Relaxed structures: Cd2ZnS3

In Cd2ZnS3, one Zn atom in 6 was replaced by Al or Hg. All runs used one cell of 36 atoms, in which the atoms and the lattice relaxed.

Cd2ZnS3 (P63mc), relaxed in LDA (SIESTA):
{"group": "P6_3mc", "cell": {"a": 3.972, "c": 19.711}, "sites": [["Cd", "2b", "1/3", "2/3", 0.5056], ["Cd", "2b", "1/3", "2/3", 0.8312], ["S", "2b", "1/3", "2/3", 0.2839], ["S", "2b", "1/3", "2/3", 0.6324], ["S", "2b", "1/3", "2/3", 0.9576], ["Zn", "2b", "1/3", "2/3", 0.1664]]}

Al substituting for Zn in Cd2ZnS3 (P63mc), 1 in 6, relaxed in r2SCAN (VASP):
{"group": "P31m", "cell": {"a": 7.003, "c": 20.089}, "sites": [["Al", "1a", 0, 0, 0.1673], ["Cd", "1a", 0, 0, 0.5079], ["Cd", "1a", 0, 0, 0.8272], ["Cd", "2b", "1/3", "2/3", 0.5064], ["Cd", "2b", "1/3", "2/3", 0.831], ["Cd", "3c", 0, 0.6638, 0.3328], ["Cd", "3c", 0, 0.6704, 0.0034], ["S", "1a", 0, 0, 0.2802], ["S", "1a", 0, 0, 0.634], ["S", "1a", 0, 0, 0.9547], ["S", "2b", "1/3", "2/3", 0.2832], ["S", "2b", "1/3", "2/3", 0.6328], ["S", "2b", "1/3", "2/3", 0.9586], ["S", "3c", 0, 0.6645, 0.7831], ["S", "3c", 0, 0.6682, 0.4578], ["S", "3c", 0, 0.6807, 0.1331], ["Zn", "2b", "1/3", "2/3", 0.168], ["Zn", "3c", 0, 0.6655, 0.6666]]}

Al substituting for Zn in Cd2ZnS3 (P63mc), 1 in 6, relaxed in PBEsol (VASP):
{"group": "P31m", "cell": {"a": 6.953, "c": 19.913}, "sites": [["Al", "1a", 0, 0, 0.1669], ["Cd", "1a", 0, 0, 0.5078], ["Cd", "1a", 0, 0, 0.8276], ["Cd", "2b", "1/3", "2/3", 0.5063], ["Cd", "2b", "1/3", "2/3", 0.8311], ["Cd", "3c", 0, 0.6635, 0.3328], ["Cd", "3c", 0, 0.6701, 0.0033], ["S", "1a", 0, 0, 0.2812], ["S", "1a", 0, 0, 0.634], ["S", "1a", 0, 0, 0.955], ["S", "2b", "1/3", "2/3", 0.2834], ["S", "2b", "1/3", "2/3", 0.6329], ["S", "2b", "1/3", "2/3", 0.9585], ["S", "3c", 0, 0.6647, 0.7835], ["S", "3c", 0, 0.668, 0.458], ["S", "3c", 0, 0.6773, 0.1327], ["Zn", "2b", "1/3", "2/3", 0.1675], ["Zn", "3c", 0, 0.6656, 0.6665]]}

Al substituting for Zn in Cd2ZnS3 (P63mc), 1 in 6, relaxed in LDA (SIESTA):
{"group": "P31m", "cell": {"a": 6.912, "c": 19.774}, "sites": [["Al", "1a", 0, 0, 0.1668], ["Cd", "1a", 0, 0, 0.5075], ["Cd", "1a", 0, 0, 0.8278], ["Cd", "2b", "1/3", "2/3", 0.506], ["Cd", "2b", "1/3", "2/3", 0.8312], ["Cd", "3c", 0, 0.6636, 0.3328], ["Cd", "3c", 0, 0.6699, 0.0032], ["S", "1a", 0, 0, 0.2822], ["S", "1a", 0, 0, 0.6336], ["S", "1a", 0, 0, 0.9551], ["S", "2b", "1/3", "2/3", 0.2839], ["S", "2b", "1/3", "2/3", 0.6325], ["S", "2b", "1/3", "2/3", 0.9586], ["S", "3c", 0, 0.6647, 0.784], ["S", "3c", 0, 0.668, 0.4582], ["S", "3c", 0, 0.6755, 0.1323], ["Zn", "2b", "1/3", "2/3", 0.167], ["Zn", "3c", 0, 0.6657, 0.6663]]}

Hg substituting for Zn in Cd2ZnS3 (P63mc), 1 in 6, relaxed in r2SCAN (VASP):
{"group": "P31m", "cell": {"a": 7.023, "c": 20.042}, "sites": [["Cd", "1a", 0, 0, 0.5045], ["Cd", "1a", 0, 0, 0.8327], ["Cd", "2b", "1/3", "2/3", 0.5076], ["Cd", "2b", "1/3", "2/3", 0.8278], ["Cd", "3c", 0, 0.6606, 0.3329], ["Cd", "3c", 0, 0.6618, 0.003], ["Hg", "1a", 0, 0, 0.1654], ["S", "1a", 0, 0, 0.293], ["S", "1a", 0, 0, 0.6321], ["S", "1a", 0, 0, 0.9595], ["S", "2b", "1/3", "2/3", 0.2836], ["S", "2b", "1/3", "2/3", 0.6344], ["S", "2b", "1/3", "2/3", 0.9543], ["S", "3c", 0, 0.6421, 0.1298], ["S", "3c", 0, 0.6641, 0.4595], ["S", "3c", 0, 0.6697, 0.7831], ["Zn", "2b", "1/3", "2/3", 0.167], ["Zn", "3c", 0, 0.6688, 0.6667]]}

Hg substituting for Zn in Cd2ZnS3 (P63mc), 1 in 6, relaxed in PBEsol (VASP):
{"group": "P31m", "cell": {"a": 6.968, "c": 19.882}, "sites": [["Cd", "1a", 0, 0, 0.5046], ["Cd", "1a", 0, 0, 0.8328], ["Cd", "2b", "1/3", "2/3", 0.5075], ["Cd", "2b", "1/3", "2/3", 0.828], ["Cd", "3c", 0, 0.6609, 0.3331], ["Cd", "3c", 0, 0.6618, 0.0029], ["Hg", "1a", 0, 0, 0.1652], ["S", "1a", 0, 0, 0.2928], ["S", "1a", 0, 0, 0.6321], ["S", "1a", 0, 0, 0.9594], ["S", "2b", "1/3", "2/3", 0.2839], ["S", "2b", "1/3", "2/3", 0.6343], ["S", "2b", "1/3", "2/3", 0.9544], ["S", "3c", 0, 0.6433, 0.1296], ["S", "3c", 0, 0.6643, 0.4596], ["S", "3c", 0, 0.6696, 0.7833], ["Zn", "2b", "1/3", "2/3", 0.1669], ["Zn", "3c", 0, 0.6685, 0.6665]]}

Hg substituting for Zn in Cd2ZnS3 (P63mc), 1 in 6, relaxed in LDA (SIESTA):
{"group": "P31m", "cell": {"a": 6.92, "c": 19.751}, "sites": [["Cd", "1a", 0, 0, 0.5043], ["Cd", "1a", 0, 0, 0.8329], ["Cd", "2b", "1/3", "2/3", 0.5074], ["Cd", "2b", "1/3", "2/3", 0.8281], ["Cd", "3c", 0, 0.6613, 0.3333], ["Cd", "3c", 0, 0.6618, 0.0027], ["Hg", "1a", 0, 0, 0.1649], ["S", "1a", 0, 0, 0.2929], ["S", "1a", 0, 0, 0.6315], ["S", "1a", 0, 0, 0.9595], ["S", "2b", "1/3", "2/3", 0.2845], ["S", "2b", "1/3", "2/3", 0.634], ["S", "2b", "1/3", "2/3", 0.9544], ["S", "3c", 0, 0.6439, 0.1293], ["S", "3c", 0, 0.6642, 0.4597], ["S", "3c", 0, 0.6697, 0.7837], ["Zn", "2b", "1/3", "2/3", 0.167], ["Zn", "3c", 0, 0.6687, 0.6663]]}
